Relaxed structures: RuPtCu2Al8

In RuPtCu2Al8, every Cu atom was replaced by Ni, Rh or Ag. Each began in the structure of RuPtCu2Al8, and the atoms and the lattice relaxed within its symmetry.

RuPtAg2Al8 (C2), held on the lattice of RuPtCu2Al8, relaxed in PBE (VASP):
{"group": "C2", "cell": {"a": 7.941, "b": 6.044, "c": 7.9, "beta": 101.0}, "sites": [["Ag", "4c", 0.2489, 0.3752, 0.2514], ["Al", "4c", 0.0425, 0.7154, 0.1957], ["Al", "4c", 0.0513, 0.2264, 0.7097], ["Al", "4c", 0.2016, 0.5284, 0.5474], ["Al", "4c", 0.2056, 0.0295, 0.0476], ["Pt", "2b", 0, 0.8805, 0.5], ["Ru", "2a", 0, 0.3696, 0]]}
